Relaxed structures: CrS2

The crystal structure of CrS2 was changed from R-3m to I-42d or octahedral (1T). The composition was held, and the atoms and the lattice relaxed within each structure's symmetry.

CrS2 (R-3m), unstable to distortion according to a learned potential, relaxed in rev-vdW-DF2 (VASP) (doubtful):
{"group": "R-3m", "cell": {"a": 3.038, "c": 19.431}, "sites": [["Cr", "3a", 0, 0, 0], ["S", "6c", 0, 0, 0.4094]]}
